Magnetic moments of NaAlV3O8 (Cm)

The starting structure is that of NaAlTi3O8 (Cm), with Ti replaced by V.

Method
VASP relaxed the atoms and the lattice in PBE+U, with PBE PAW potentials (O, Na_pv, Al, V_pv), a 520 eV cutoff, Gaussian smearing of 0.05 eV, U = 3.25 eV on V d and 6×6×4 k-points along the computed cell's own vectors. r2SCAN was run once at that geometry, with no U, from the same starting spins. The spins are collinear and spin–orbit coupling is left out, so no moment has an orbital part. An atom's moment is the part within a sphere round it, so the atoms' moments needn't add up to the cell's. In a test, such moments on V to Ni lay typically 0.2 to 0.4 μB from measured ordered moments. In a test, a search of spin orders like the one below ended with antiparallel spins for three in four known antiferromagnets, and with parallel ones for seven in eight ferromagnets.

Computing times, on virtual CPUs of a shared server
Method | k-points | Work | Runs | Total CPU time
PBE+U (VASP) | 6×6×4 | 1 cell of 13 atoms, relaxed | 7 | 6.1 h
r2SCAN (VASP) | 6×6×4 | 1 cell of 13 atoms, fixed geometry | 1 | 49 min
A total includes any relaxation, mostly from another method's geometry, and further runs for band edges, spin states, other properties or references, whose cells and meshes can differ.

The PBE+U formation energy is against the pure elements, each relaxed by the same method but with no U on V. It includes the fitted corrections of Wang et al. (2021) that the Materials Project uses: −0.687 eV for each O and −1.700 eV for each V. In a test on known compounds, such values lay typically 0.05 eV per atom from measured enthalpies, and over 0.18 in one case of ten. It doesn't show whether the crystal is stable against other compounds.

Structure
The crystal is monoclinic (Cm). Its 13-atom cell in fractional coordinates:
a, b, c = 6.409, 6.409, 6.39 Å; α, β, γ = 106.84°, 106.84°, 34.58°
O 0.5577 0.5577 0.3568
O 0.4409 0.4409 0.6239
O 0.633 0.633 0.0001
O 0.3686 0.3686 0.9811
O 0.7588 0.7588 0.6366
O 0.2307 0.2307 0.3418
O 0.8608 0.8608 0.2861
O 0.1344 0.1344 0.6972
Na 0.0115 0.0115 0.0411
Al 0.7036 0.7036 0.3046
V 0.6075 0.6075 0.7126
V 0.3977 0.3977 0.3139
V 0.2947 0.2947 0.7044

Spin moments in μB, in the same order of atoms:
PBE+U: −0.02 −0.03 −0.06 −0.08 −0.01 −0.01 −0.05 −0.02 0.00 0.00 1.05 1.09 1.06
r2SCAN: −0.03 −0.06 −0.06 −0.11 −0.01 −0.01 −0.05 −0.02 0.00 0.00 0.98 1.17 1.04

Results
Property | Method and value
Net spin moment of the 13-atom cell | PBE+U gives 3.00 μB, r2SCAN gives 3.00 μB
Formation energy | PBE+U gives −2.616 eV/atom
Volume | PBE+U gives 10.92 Å³ per atom

In PBE+U the state given has parallel spins, and a gap at the computed k-points. Its spins started with sizes of 3 μB on V. The crystal was first relaxed from a start with parallel spins, and two other patterns of signs were then tried at that geometry. The first state is the one given. The nearest other had antiparallel spins that cancel, and lay 7 meV per atom of V above it. So small a difference leaves the true order open. The relaxation kept the symmetry of the atoms and their starting spins. Any distortions of under 0.02 Å were then averaged out.